Relaxed structures from a DFT study of interstitial C in MoSi2 (P6222)

They can include metastable forms and reference structures, such as a clean host or a free molecule. Learned potentials proposed many of the starting structures, and made any amorphous part.

A periodic cell (CMo24Si48, charge -1, atomic moments summing to 0.8 μB), relaxed in r2SCAN:
73
Lattice="0 -7.9397 -6.5772 0 -7.9397 6.5772 -9.1679 0 -6.5772" pbc="T T T"
Si -8.084 -8.577 -10.996
Si -5.74 -8.588 -8.762
Si -8.028 -7.275 -8.797
Mo -5.755 -5.946 -8.771
Si -7.995 -4.617 -8.781
Mo -8.074 -9.91 -8.713
Mo -2.313 -7.88 -6.676
Si -9.151 -1.214 -6.701
Si -6.901 -13.201 -6.587
Si -6.869 -10.596 -6.575
Si -4.589 -9.214 -6.581
Mo -6.893 -7.921 -6.563
Si -9.163 -6.607 -6.572
Si -4.595 -6.625 -6.575
Si -6.901 -5.268 -6.581
Si -6.907 -2.679 -6.58
Mo -4.616 -3.999 -6.523
Mo -1.149 -9.92 -4.758
Si -5.761 -15.215 -4.386
Mo -8.027 -13.871 -4.388
Si -5.741 -12.543 -4.381
Si -7.997 -11.251 -4.367
Si -3.419 -11.218 -4.409
Mo -5.725 -9.917 -4.412
Si -8.038 -8.558 -4.367
Si -3.391 -8.64 -4.386
Si -5.703 -7.299 -4.383
Si -1.161 -7.336 -4.419
Mo -3.458 -5.972 -4.377
Mo -8.037 -5.944 -4.388
Si -5.796 -4.617 -4.377
Si -1.197 -4.646 -4.384
Si -8.069 -3.308 -4.423
Si -3.455 -3.349 -4.358
Mo -5.788 -1.974 -4.384
C -1.262 -9.875 -2.721
Si -3.513 -15.212 -2.203
Mo -1.156 -13.857 -2.235
Si -3.49 -12.548 -2.206
Si -5.755 -11.231 -2.177
Mo -8.018 -9.907 -2.214
Si -5.722 -8.607 -2.181
Si -8.055 -7.261 -2.197
Si -3.479 -7.327 -2.193
Mo -5.757 -5.951 -2.204
Mo -1.185 -5.972 -2.22
Si -8.041 -4.593 -2.203
Si -3.448 -4.641 -2.193
Si -5.793 -3.31 -2.195
Si -1.193 -3.329 -2.222
Mo -3.483 -1.991 -2.222
Mo -3.511 -9.932 -2.025
Si -1.288 -11.438 -1.939
Si -1.049 -8.364 -1.898
Mo -0.016 -4.014 -0.08
Si -2.341 -2.722 -0.12
Si -0.014 -14.545 0.007
Si -2.345 -13.237 0.003
Si -4.648 -9.222 0.041
Mo -6.895 -7.905 -0.008
Si -4.604 -6.622 -0.005
Si -2.324 -5.28 0.016
Mo -4.614 -3.976 -0.018
Mo -0.006 -11.915 0.072
Si -2.334 -10.598 0.114
Si 0.001 -9.257 0.101
Mo -2.335 -7.906 0.098
Mo -1.163 -9.92 2.224
Si -3.51 -8.576 2.223
Si -1.133 -7.258 2.195
Mo -3.489 -5.946 2.198
Si -1.19 -4.56 2.16
Si -1.147 -8.566 4.353

A periodic cell (CMo24Si48, charge -1, atomic moments summing to 2.5 μB), relaxed in r2SCAN:
73
Lattice="0 -7.9397 -6.5772 0 -7.9397 6.5772 -9.1679 0 -6.5772" pbc="T T T"
Si -8.081 -8.581 -10.991
Si -5.744 -8.593 -8.755
Si -8.019 -7.274 -8.791
Mo -5.756 -5.949 -8.767
Si -8.001 -4.618 -8.778
Mo -8.05 -9.917 -8.714
Si -9.159 -1.224 -6.687
Si -6.905 -13.204 -6.585
Mo -4.613 -11.911 -6.59
Si -6.868 -10.597 -6.568
Si -4.6 -9.225 -6.58
Mo -2.321 -7.888 -6.644
Si -9.159 -6.605 -6.568
Si -4.599 -6.631 -6.576
Si -6.906 -5.262 -6.576
Si -6.906 -2.672 -6.58
Si -9.163 -9.259 -6.477
Mo -6.886 -7.915 -6.536
Mo -4.618 -3.98 -6.538
Mo -1.169 -9.918 -4.736
Si -5.76 -15.22 -4.386
Mo -8.017 -13.876 -4.388
Si -5.746 -12.554 -4.385
Si -7.997 -11.253 -4.365
Si -3.427 -11.252 -4.417
Mo -5.73 -9.918 -4.386
Si -8.048 -8.556 -4.36
Si -3.429 -8.596 -4.409
Si -5.714 -7.281 -4.379
Si -1.148 -7.327 -4.416
Mo -3.462 -5.957 -4.384
Mo -8.046 -5.934 -4.382
Si -5.791 -4.614 -4.378
Si -1.196 -4.633 -4.386
Si -8.08 -3.299 -4.41
Si -3.458 -3.338 -4.364
Mo -5.78 -1.977 -4.387
C -1.208 -9.896 -2.706
Si -3.512 -15.218 -2.199
Mo -1.161 -13.874 -2.231
Si -3.482 -12.555 -2.21
Si -5.768 -11.247 -2.18
Mo -8.034 -9.905 -2.215
Si -5.718 -8.582 -2.189
Si -8.061 -7.261 -2.192
Si -3.472 -7.31 -2.2
Mo -1.182 -5.961 -2.233
Mo -5.756 -5.949 -2.2
Si -8.033 -4.59 -2.199
Si -3.45 -4.636 -2.194
Si -5.796 -3.312 -2.193
Si -1.191 -3.321 -2.219
Mo -3.478 -1.991 -2.216
Mo -3.469 -9.923 -2.125
Si -1.283 -11.459 -1.937
Si -1.028 -8.361 -1.909
Mo -0.017 -4.008 -0.068
Si -2.345 -2.73 -0.11
Si -0.013 -14.552 0.011
Si -2.348 -13.227 0.005
Si -4.639 -9.232 0.014
Mo -6.894 -7.921 -0.009
Si -4.6 -6.628 -0.008
Si -2.328 -5.282 0.011
Mo -0.012 -11.917 0.081
Si -2.338 -10.582 0.095
Mo -2.328 -7.911 0.088
Mo -1.169 -9.916 2.221
Si -3.51 -8.58 2.216
Si -1.141 -7.261 2.193
Mo -3.493 -5.955 2.194
Si -1.19 -4.569 2.163
Si -1.153 -8.574 4.361

A periodic cell (CMo54Si108, charge +2), relaxed in r2SCAN:
163
Lattice="0 0 13.1544 13.7519 0 0 6.876 11.9095 0" pbc="T T T"
Mo 13.759 3.943 0.025
Si 11.46 5.267 0.002
Si 13.753 6.641 0.003
Mo 11.454 7.965 0.026
C 2.291 -0.001 1.74
Si 8.056 0.651 2.187
Si 12.584 0.682 2.167
Mo 1.186 1.91 2.181
Mo 5.751 1.997 2.177
Mo 10.31 1.99 2.197
Si 3.432 3.305 2.179
Si 8.015 3.337 2.191
Si 12.567 3.328 2.192
Si 5.754 4.624 2.184
Si 10.333 4.628 2.187
Si 14.933 4.609 2.186
Mo 3.439 5.944 2.193
Mo 8.023 5.965 2.193
Mo 12.607 5.954 2.184
Si 5.707 7.285 2.184
Si 10.28 7.299 2.186
Si 14.881 7.281 2.187
Si 8.03 8.604 2.179
Si 12.647 8.581 2.193
Si 17.197 8.572 2.191
Mo 14.904 9.919 2.198
Mo 19.462 9.913 2.178
Mo 10.277 9.999 2.18
Si 12.63 11.227 2.168
Si 17.158 11.258 2.187
Si 3.734 0.691 2.44
Si 7.726 11.219 2.442
Si 5.746 0.65 4.405
Si 10.284 0.651 4.385
Mo 3.454 2.009 4.443
Mo 8.015 1.985 4.377
Mo 12.607 1.985 4.374
Si 5.76 3.333 4.397
Si 10.335 3.33 4.381
Si 14.914 3.325 4.381
Si 3.424 4.622 4.386
Si 8.002 4.624 4.382
Si 12.587 4.623 4.38
Mo 14.897 5.947 4.372
Mo 5.73 5.955 4.375
Mo 10.315 5.963 4.372
Si 8.036 7.287 4.386
Si 12.625 7.286 4.38
Si 17.21 7.285 4.383
Si 5.7 8.577 4.397
Si 10.297 8.584 4.38
Si 14.878 8.579 4.381
Mo 8.005 9.9 4.443
Mo 12.604 9.925 4.374
Mo 17.197 9.925 4.378
Si 14.928 11.258 4.386
Si 19.466 11.26 4.405
Si 1.128 0.69 4.476
Si 10.332 11.22 4.475
Mo 2.292 -0.001 6.598
Mo 11.449 0.006 6.574
Si 4.602 1.295 6.591
Si 9.168 1.303 6.576
Si 13.73 1.306 6.598
Si 2.286 2.691 6.601
Si 6.883 2.675 6.58
Si 11.454 2.675 6.575
Mo 4.588 3.981 6.582
Mo 9.171 3.974 6.563
Mo 13.748 3.973 6.568
Si 6.877 5.275 6.578
Si 11.46 5.274 6.574
Si 16.043 5.277 6.575
Si 4.583 6.633 6.578
Si 9.169 6.632 6.575
Si 13.752 6.635 6.574
Mo 6.872 7.926 6.582
Mo 11.464 7.935 6.567
Mo 16.041 7.936 6.563
Si 9.174 9.218 6.601
Si 13.758 9.234 6.575
Si 18.329 9.233 6.581
Si 6.858 10.613 6.591
Si 11.482 10.602 6.598
Si 16.044 10.606 6.577
Mo 13.763 11.903 6.574
Si 12.609 0.648 8.771
Si 3.469 0.658 8.753
Si 8.048 0.651 8.764
Mo 5.745 1.984 8.761
Mo 10.312 1.989 8.766
Mo 14.886 1.992 8.761
Si 3.421 3.331 8.77
Si 8.01 3.324 8.764
Si 12.581 3.326 8.764
Si 5.756 4.621 8.765
Si 10.334 4.623 8.767
Si 14.913 4.627 8.765
Mo 8.033 5.948 8.769
Mo 12.607 5.954 8.77
Mo 17.181 5.96 8.77
Si 5.704 7.288 8.766
Si 10.3 7.282 8.765
Si 14.879 7.286 8.767
Si 8.04 8.577 8.77
Si 12.632 8.582 8.764
Si 17.203 8.585 8.765
Mo 10.327 9.915 8.761
Mo 14.902 9.92 8.766
Mo 19.468 9.925 8.762
Si 7.993 11.25 8.753
Si 12.605 11.26 8.77
Si 17.166 11.257 8.765
Si 1.066 0.654 10.888
Mo 3.451 1.993 10.933
Si 5.755 3.325 10.946
Si 5.705 8.584 10.946
Mo 8.009 9.916 10.932
Si 10.395 11.254 10.888
Si 5.731 0.66 10.953
Si 10.287 0.652 10.953
Mo 8.028 1.989 10.957
Mo 12.59 1.989 10.956
Si 10.331 3.324 10.955
Si 14.909 3.319 10.95
Si 3.416 4.624 10.952
Si 8.004 4.621 10.956
Si 12.588 4.62 10.966
Mo 14.89 5.949 10.972
Mo 5.73 5.955 10.953
Mo 10.322 5.961 10.972
Si 8.044 7.285 10.951
Si 12.624 7.288 10.966
Si 17.208 7.287 10.957
Si 10.304 8.589 10.95
Si 14.882 8.585 10.955
Mo 12.623 9.92 10.955
Mo 17.184 9.921 10.957
Si 19.482 11.248 10.954
Si 14.925 11.257 10.953
Mo 2.292 -0.001 12.901
Mo 6.902 0.002 13.15
Si 4.589 1.286 13.122
Si 9.169 1.305 13.147
Si 13.726 1.262 13.116
Si 2.321 2.691 13.106
Si 6.885 2.675 13.134
Si 11.457 2.667 13.146
Mo 4.594 3.976 13.14
Si 6.879 5.275 13.147
Si 16.046 5.266 13.149
Si 4.581 6.633 13.147
Si 9.167 6.643 13.149
Mo 6.867 7.932 13.141
Si 9.14 9.219 13.105
Si 13.756 9.241 13.146
Si 18.328 9.233 13.134
Si 6.872 10.622 13.122
Si 11.487 10.646 13.116
Si 16.043 10.604 13.147
Mo 18.311 11.907 13.15
Mo 9.169 3.973 13.15
Mo 16.043 7.935 13.15

A periodic cell (CMo54Si108), relaxed in r2SCAN:
163
Lattice="0 0 13.1544 13.7519 0 0 6.876 11.9095 0" pbc="T T T"
Si 13.736 1.292 0.01
Si 2.256 2.675 0.043
Si 11.451 2.665 0.001
Mo 13.734 3.969 0.006
Si 6.886 5.298 0.027
Si 11.458 5.264 0.001
Si 16.032 5.274 0.011
Si 4.568 6.644 0.021
Si 9.166 6.647 0.004
Si 13.745 6.634 0.004
Si 9.152 9.243 0.015
Si 13.747 9.228 0.013
Si 18.324 9.241 0.001
Si 6.862 10.609 0.008
Si 11.431 10.577 0.029
Si 16.031 10.601 0
Mo 9.148 11.871 0.045
Si 4.542 1.299 0.119
Si 6.9 2.638 0.095
Mo 4.558 4.005 0.096
Mo 13.754 11.883 0.055
Si 3.437 0.622 2.229
Si 8.056 0.64 2.215
Si 12.611 0.646 2.196
Mo 5.732 1.978 2.227
Mo 10.315 1.981 2.19
Mo 14.877 1.982 2.204
Si 3.386 3.321 2.231
Si 8.016 3.332 2.214
Si 12.579 3.314 2.199
Si 5.763 4.63 2.212
Si 10.333 4.62 2.19
Si 14.9 4.621 2.203
Mo 8.034 5.957 2.195
Mo 12.597 5.95 2.192
Mo 17.166 5.968 2.213
Si 5.699 7.301 2.197
Si 10.292 7.286 2.197
Si 14.875 7.284 2.199
Si 8.036 8.585 2.197
Si 12.619 8.576 2.201
Si 17.198 8.588 2.197
Mo 10.306 9.903 2.216
Mo 14.9 9.912 2.204
Mo 19.47 9.925 2.19
Si 7.979 11.249 2.208
Si 12.57 11.239 2.212
Si 17.169 11.253 2.191
Si 1.118 0.643 4.394
Si 5.712 0.627 4.373
Si 10.303 0.646 4.387
Mo 3.423 1.974 4.377
Mo 8.045 1.987 4.373
Mo 12.599 1.979 4.391
Si 5.751 3.335 4.366
Si 10.342 3.317 4.382
Si 14.91 3.315 4.397
Si 3.402 4.629 4.386
Si 8.013 4.635 4.388
Si 12.588 4.615 4.391
Mo 14.882 5.95 4.392
Mo 5.746 5.975 4.363
Mo 10.318 5.952 4.384
Si 8.039 7.292 4.385
Si 12.623 7.279 4.389
Si 17.211 7.296 4.389
Si 5.709 8.592 4.387
Si 10.292 8.577 4.391
Si 14.873 8.578 4.389
Mo 8.012 9.919 4.388
Mo 12.595 9.901 4.379
Mo 17.197 9.925 4.388
Si 10.327 11.238 4.397
Si 14.929 11.244 4.384
Si 19.497 11.254 4.393
Si 4.564 1.241 6.495
Si 6.919 2.738 6.48
Mo 4.587 4.003 6.507
Mo 13.764 11.867 6.53
Mo 11.458 0.003 6.59
Si 9.168 1.301 6.57
Si 13.757 1.301 6.585
Si 2.31 2.676 6.585
Si 11.461 2.666 6.585
Mo 9.187 3.984 6.569
Mo 13.751 3.962 6.587
Si 6.875 5.301 6.572
Si 11.468 5.271 6.578
Si 16.051 5.266 6.579
Si 4.579 6.627 6.568
Si 9.173 6.643 6.574
Si 13.753 6.63 6.584
Mo 6.874 7.942 6.578
Mo 11.461 7.93 6.58
Mo 16.046 7.933 6.579
Si 9.165 9.237 6.581
Si 13.753 9.229 6.57
Si 18.335 9.236 6.581
Si 6.874 10.608 6.586
Si 11.461 10.582 6.581
Si 16.047 10.6 6.571
Mo 9.161 11.893 6.574
Mo 5.771 1.983 8.469
Si 8.045 0.611 8.711
Si 7.982 3.36 8.723
Si 5.745 4.595 8.738
Si 12.565 11.274 8.744
Si 12.633 0.648 8.775
Si 3.475 0.667 8.76
Mo 1.162 1.979 8.761
Mo 10.297 1.989 8.795
Si 3.492 3.27 8.769
Si 12.588 3.319 8.773
Si 10.333 4.622 8.765
Si 14.941 4.596 8.776
Mo 3.436 5.946 8.779
Mo 8.029 5.976 8.768
Mo 12.604 5.951 8.777
Si 5.705 7.283 8.758
Si 10.294 7.289 8.772
Si 14.879 7.276 8.771
Si 8.034 8.594 8.769
Si 12.624 8.585 8.763
Si 17.206 8.58 8.772
Mo 10.3 9.905 8.781
Mo 14.9 9.909 8.766
Mo 19.477 9.924 8.774
Si 8.011 11.266 8.78
Si 17.165 11.254 8.767
C 5.63 2.049 10.469
Mo 7.929 1.987 10.928
Si 8.037 4.633 10.933
Si 14.882 11.263 10.948
Si 10.266 0.637 10.954
Si 1.122 0.662 10.981
Mo 12.6 1.981 10.962
Si 10.34 3.328 10.962
Si 14.911 3.293 10.979
Si 3.411 4.581 10.964
Si 12.589 4.614 10.962
Mo 14.897 5.946 10.967
Mo 5.721 5.966 10.958
Mo 10.311 5.954 10.972
Si 8.037 7.297 10.96
Si 12.626 7.275 10.965
Si 17.199 7.282 10.962
Si 5.693 8.603 10.962
Si 10.278 8.582 10.966
Si 14.871 8.583 10.958
Mo 8.007 9.923 10.969
Mo 12.593 9.919 10.956
Mo 17.172 9.925 10.965
Si 10.262 11.246 10.954
Si 19.493 11.262 10.963
Mo 3.378 1.961 11.12
Si 5.581 0.453 11.207
Si 5.846 3.57 11.261
Mo 11.441 0.002 13.143
Si 9.161 1.301 13.146
Mo 9.156 3.962 13.142
Mo 11.455 7.945 13.149
Mo 16.035 7.937 13.15
Mo 6.864 7.931 13.152

A periodic cell (CMo54Si108, charge -2), relaxed in r2SCAN:
163
Lattice="0 0 13.1544 13.7519 0 0 6.876 11.9095 0" pbc="T T T"
Mo 6.879 0.002 0.003
Mo 11.486 0.024 0.012
Si 4.575 1.309 -0.001
Si 6.878 2.669 0.001
Si 11.477 2.707 0.013
Mo 4.615 3.986 0.012
Mo 9.163 3.975 0.003
Si 16.035 5.237 0.025
Si 6.867 5.263 0.004
Si 11.456 5.316 0.033
Si 4.577 6.632 0.004
Si 9.165 6.638 0.009
Mo 6.874 7.932 0.001
Mo 11.455 7.951 0
Si 9.168 9.229 0.001
Si 13.749 9.246 0.012
Si 18.334 9.238 0.003
Si 11.463 10.608 0.003
Si 13.793 1.212 0.088
Si 13.74 6.657 0.062
Mo 13.721 4.18 0.24
Si 3.451 0.653 2.189
Si 8.04 0.66 2.19
Si 12.611 0.67 2.225
Mo 1.158 1.981 2.237
Mo 5.731 1.983 2.194
Mo 10.3 1.995 2.211
Si 3.401 3.311 2.151
Si 7.997 3.326 2.195
Si 12.546 3.36 2.243
Si 5.746 4.623 2.199
Si 10.31 4.641 2.207
Mo 8.014 5.958 2.197
Mo 17.197 5.971 2.205
Si 5.705 7.294 2.194
Si 10.292 7.297 2.215
Si 14.863 7.31 2.211
Si 8.037 8.588 2.194
Si 12.611 8.6 2.213
Si 17.205 8.594 2.196
Mo 10.309 9.925 2.204
Mo 14.901 9.937 2.197
Mo 19.48 9.931 2.191
Si 8.004 11.257 2.191
Si 12.586 11.264 2.194
Si 17.171 11.269 2.186
Si 14.941 4.663 2.261
Mo 12.528 6.039 2.295
Si 1.123 0.642 4.386
Si 5.705 0.656 4.386
Si 10.281 0.652 4.386
Mo 3.442 1.993 4.391
Mo 8.01 1.988 4.388
Mo 12.593 1.987 4.396
Si 5.744 3.32 4.384
Si 10.317 3.329 4.396
Si 14.915 3.332 4.401
Si 3.423 4.616 4.37
Si 7.995 4.628 4.392
Si 12.56 4.637 4.403
Mo 5.725 5.959 4.389
Mo 10.274 5.959 4.421
Mo 14.898 5.973 4.406
Si 8.033 7.29 4.39
Si 12.616 7.324 4.414
Si 17.205 7.296 4.391
Si 5.705 8.592 4.382
Si 10.28 8.593 4.392
Si 14.874 8.605 4.391
Mo 8.01 9.921 4.384
Mo 12.603 9.943 4.396
Mo 17.183 9.928 4.385
Si 10.334 11.265 4.383
Si 14.911 11.267 4.385
Si 19.494 11.256 4.385
Si 4.58 1.296 6.576
Si 9.15 1.297 6.571
Si 13.737 1.285 6.561
Si 2.296 2.672 6.57
Si 6.869 2.672 6.578
Si 11.445 2.672 6.581
Mo 4.581 3.971 6.577
Mo 9.153 3.973 6.577
Mo 13.74 3.973 6.566
Si 6.869 5.266 6.58
Si 11.442 5.269 6.585
Si 16.054 5.273 6.562
Si 4.578 6.636 6.583
Si 9.152 6.638 6.585
Si 13.742 6.647 6.585
Mo 6.867 7.934 6.578
Mo 11.452 7.944 6.584
Mo 16.038 7.943 6.584
Si 9.16 9.239 6.577
Si 13.745 9.245 6.587
Si 18.325 9.234 6.576
Si 6.866 10.596 6.572
Si 11.454 10.608 6.58
Si 16.033 10.604 6.58
Mo 9.165 11.891 6.564
Mo 13.745 11.904 6.579
Mo 18.325 11.896 6.565
Si 12.608 0.61 8.732
Mo 1.161 1.956 8.713
Mo 10.264 1.991 8.725
Si 14.9 4.654 8.702
Si 3.459 0.636 8.763
Si 8.039 0.649 8.766
Mo 5.733 1.981 8.761
Si 3.425 3.311 8.77
Si 8 3.309 8.766
Si 12.567 3.317 8.758
Si 5.75 4.611 8.775
Si 10.323 4.615 8.776
Mo 8.018 5.948 8.771
Mo 17.181 5.944 8.776
Mo 12.596 5.954 8.761
Si 5.703 7.28 8.772
Si 10.289 7.28 8.772
Si 14.872 7.288 8.786
Si 8.04 8.57 8.765
Si 12.62 8.581 8.778
Si 17.204 8.584 8.775
Mo 5.719 9.904 8.759
Mo 10.317 9.913 8.768
Mo 14.894 9.914 8.778
Si 8.003 11.226 8.754
Si 12.588 11.253 8.774
Si 17.158 11.255 8.768
Mo 12.568 1.894 10.819
Si 15.005 3.321 10.754
Si 1.13 0.587 10.907
Si 10.318 0.654 10.937
Mo 8.025 9.878 10.946
Si 5.714 0.647 10.965
Mo 3.471 1.963 10.958
Mo 8.025 1.979 10.964
Si 5.75 3.31 10.97
Si 10.344 3.306 10.961
Si 3.425 4.615 10.999
Si 8.004 4.61 10.963
Si 12.587 4.611 10.996
Mo 14.886 5.915 10.955
Mo 5.732 5.951 10.957
Mo 10.31 5.953 10.965
Si 8.04 7.275 10.961
Si 12.626 7.273 10.977
Si 17.207 7.28 10.967
Si 5.707 8.58 10.96
Si 10.294 8.574 10.962
Si 14.87 8.58 10.977
Mo 12.608 9.915 10.964
Mo 17.189 9.921 10.969
Si 10.348 11.239 10.955
Si 19.512 11.248 10.95
Si 14.922 11.261 10.963
C 14.144 2.587 12.13
Si 9.187 1.308 13.147
Si 2.111 2.633 13.082
Si 6.879 10.577 13.131
Mo 9.172 11.864 13.136
Mo 16.037 7.942 13.153
Si 16.047 10.617 13.152

A periodic cell (CMo54Si108, charge +1, atomic moments summing to 0.9 μB), relaxed in r2SCAN:
163
Lattice="0 0 13.1544 13.7519 0 0 6.876 11.9095 0" pbc="T T T"
Si 4.567 1.308 0.009
Si 9.164 1.301 0.004
Si 6.879 2.667 0.004
Si 11.476 2.66 0.009
Mo 4.598 3.978 0.007
Si 6.894 5.271 -0.001
Si 11.465 5.259 0.004
Si 16.034 5.328 0.021
Si 4.59 6.647 0.001
Si 9.174 6.635 0.003
Mo 11.46 7.939 0.003
Si 13.746 9.244 0.003
Si 18.33 9.232 0.001
Si 6.886 10.552 0.02
Si 11.454 10.618 0.004
Si 16.026 10.607 -0.001
Mo 18.323 11.901 0.008
C 1.153 1.983 0.459
Si 8.038 0.65 2.195
Si 12.641 0.643 2.219
Si 3.471 0.666 2.237
Mo 5.737 1.987 2.198
Mo 10.307 1.981 2.198
Si 3.404 3.325 2.219
Si 8.006 3.319 2.195
Si 12.571 3.304 2.238
Si 5.754 4.62 2.205
Si 10.34 4.614 2.195
Si 14.954 4.622 2.225
Mo 12.618 5.944 2.179
Mo 3.451 5.975 2.192
Mo 8.025 5.952 2.192
Si 5.715 7.287 2.195
Si 10.293 7.29 2.19
Si 14.88 7.292 2.196
Si 8.041 8.587 2.196
Si 12.627 8.588 2.191
Si 17.206 8.592 2.195
Mo 5.718 9.903 2.193
Mo 10.303 9.934 2.18
Mo 14.896 9.927 2.192
Si 7.968 11.256 2.224
Si 12.58 11.264 2.195
Si 17.167 11.258 2.205
Mo 1.146 1.985 2.453
Si 5.712 0.649 4.39
Si 10.288 0.649 4.394
Mo 3.46 1.994 4.425
Mo 8.022 1.985 4.389
Mo 12.583 1.975 4.424
Si 5.755 3.32 4.394
Si 10.331 3.32 4.39
Si 3.439 4.631 4.388
Si 8.004 4.62 4.385
Si 12.59 4.622 4.392
Mo 5.736 5.958 4.387
Mo 10.32 5.957 4.377
Mo 14.903 5.972 4.391
Si 8.044 7.284 4.386
Si 12.624 7.289 4.38
Si 17.212 7.296 4.388
Si 5.708 8.583 4.388
Si 10.295 8.589 4.38
Si 14.875 8.595 4.386
Mo 8.016 9.908 4.391
Mo 12.6 9.923 4.377
Mo 17.184 9.922 4.387
Si 19.481 11.248 4.388
Si 10.33 11.256 4.392
Si 14.915 11.259 4.385
Si 1.095 0.596 4.46
Si 14.948 3.373 4.46
Si 4.597 1.296 6.576
Si 9.163 1.295 6.577
Si 13.739 1.294 6.591
Si 2.305 2.675 6.591
Si 6.881 2.674 6.577
Si 11.447 2.673 6.576
Mo 4.592 3.983 6.583
Mo 9.166 3.979 6.574
Mo 13.749 3.986 6.585
Si 6.882 5.273 6.578
Si 11.456 5.277 6.578
Si 16.054 5.285 6.573
Si 4.589 6.642 6.577
Si 9.17 6.636 6.576
Si 13.749 6.646 6.58
Mo 6.878 7.933 6.576
Mo 11.46 7.939 6.574
Mo 16.042 7.945 6.575
Si 9.171 9.232 6.579
Si 13.751 9.242 6.576
Si 18.331 9.237 6.577
Si 6.866 10.593 6.573
Si 11.464 10.601 6.578
Si 16.038 10.605 6.578
Mo 9.17 11.892 6.585
Mo 13.753 11.899 6.573
Mo 18.328 11.895 6.583
Si 3.475 0.632 8.743
Mo 1.147 1.985 8.741
Si 12.571 3.336 8.743
Si 14.925 4.642 8.745
Si 7.995 11.236 8.745
Si 12.621 0.631 8.752
Si 8.037 0.651 8.766
Mo 5.747 1.98 8.76
Mo 10.299 1.988 8.761
Si 3.424 3.337 8.752
Si 8.007 3.317 8.766
Si 5.76 4.622 8.763
Si 10.328 4.624 8.77
Mo 8.026 5.955 8.779
Mo 12.603 5.96 8.774
Mo 17.192 5.968 8.765
Si 5.712 7.287 8.766
Si 10.298 7.287 8.769
Si 14.877 7.299 8.767
Si 8.044 8.579 8.767
Si 12.623 8.591 8.77
Si 17.209 8.591 8.766
Mo 5.729 9.91 8.764
Mo 10.318 9.917 8.774
Mo 14.895 9.924 8.778
Si 12.593 11.254 8.769
Si 17.162 11.256 8.763
Si 1.163 0.628 10.865
Si 10.28 0.648 10.947
Mo 3.468 1.99 10.893
Mo 12.576 1.978 10.894
Si 5.764 3.321 10.947
Si 14.879 3.34 10.864
Si 3.434 4.651 10.935
Si 19.486 11.228 10.936
Si 5.713 0.653 10.959
Mo 8.022 1.985 10.967
Si 10.331 3.315 10.959
Si 8.007 4.617 10.961
Si 12.583 4.626 10.962
Mo 5.727 5.949 10.964
Mo 10.319 5.952 10.97
Mo 14.903 5.96 10.958
Si 8.05 7.285 10.961
Si 12.624 7.291 10.963
Si 17.212 7.298 10.956
Si 5.708 8.581 10.955
Si 10.296 8.587 10.963
Si 14.87 8.593 10.961
Mo 8.016 9.918 10.957
Mo 12.601 9.926 10.97
Mo 17.193 9.93 10.964
Si 10.337 11.252 10.961
Si 14.913 11.261 10.961
Si 13.603 1.081 12.892
Si 2.442 2.895 12.886
Mo 2.263 0.016 13.148
Mo 6.878 7.933 13.146
Mo 16.042 7.945 13.147
Mo 6.868 0.004 13.151
Mo 13.782 3.949 13.152
Mo 9.176 3.965 13.151
Si 13.752 6.651 13.152
Si 9.168 9.229 13.152

A periodic cell (CMo24Si48, charge +2), relaxed in r2SCAN:
73
Lattice="0 -7.9397 -6.5772 0 -7.9397 6.5772 -9.1679 0 -6.5772" pbc="T T T"
Si -8.031 -8.598 -10.958
Mo -7.989 -9.922 -8.773
Si -5.708 -8.604 -8.77
Si -8.069 -7.306 -8.762
Mo -5.783 -5.977 -8.799
Si -8.033 -4.631 -8.758
Si -9.129 -14.584 -6.565
Si -6.867 -13.229 -6.59
Si -6.843 -10.603 -6.576
Si -9.144 -9.246 -6.559
Si -4.586 -9.223 -6.585
Mo -6.873 -7.927 -6.567
Mo -2.289 -7.92 -6.565
Si -9.158 -6.646 -6.565
Si -4.58 -6.632 -6.587
Si -6.892 -5.267 -6.562
Si -6.881 -2.676 -6.556
Mo -9.093 -11.885 -6.523
Si -3.421 -11.199 -4.475
Si -5.724 -15.266 -4.406
Mo -8.024 -13.908 -4.378
Si -5.806 -12.551 -4.434
Si -7.997 -11.237 -4.359
Mo -5.74 -9.91 -4.392
Si -8.03 -8.581 -4.374
Si -3.462 -8.589 -4.366
Si -5.711 -7.284 -4.387
Si -1.126 -7.292 -4.37
Mo -8.027 -5.953 -4.365
Mo -3.422 -5.948 -4.391
Si -5.723 -4.621 -4.384
Si -7.994 -3.33 -4.371
Si -3.407 -3.319 -4.391
Mo -5.72 -2.005 -4.397
Mo -1.167 -9.942 -4.345
Si -1.137 -4.593 -4.339
Si -3.873 -12.568 -2.562
Si -3.471 -15.225 -2.201
Mo -1.159 -13.849 -2.162
Si -1.058 -11.262 -2.151
Si -5.848 -11.223 -2.182
Mo -3.47 -9.994 -2.196
Mo -8.03 -9.92 -2.173
Si -5.707 -8.587 -2.198
Si -1.104 -8.604 -2.177
Si -8.05 -7.281 -2.187
Si -3.456 -7.31 -2.183
Mo -5.715 -5.963 -2.195
Mo -1.15 -5.961 -2.178
Si -7.965 -4.614 -2.174
Si -3.411 -4.624 -2.19
Si -5.731 -3.317 -2.19
Si -1.171 -3.315 -2.172
Mo -3.434 -1.982 -2.184
C -2.688 -12.156 -1.34
Mo -4.587 -11.896 -0.013
Si -4.584 -9.257 0.004
Mo -6.874 -7.95 -0.005
Mo -2.281 -7.994 -0.008
Si -4.577 -6.671 -0.022
Si -2.292 -5.257 -0.013
Mo -4.575 -3.972 0.007
Mo -0.004 -3.967 0.028
Si -2.267 -2.663 -0.018
Si -0.014 -1.302 0.022
Si -2.157 -13.272 0.131
Si -2.216 -10.596 0.058
Mo -3.44 -6.004 2.124
Mo -1.139 -9.897 2.236
Si -3.447 -8.612 2.198
Si -1.133 -7.279 2.204
Si -1.162 -4.635 2.206
Si -1.119 -8.575 4.401
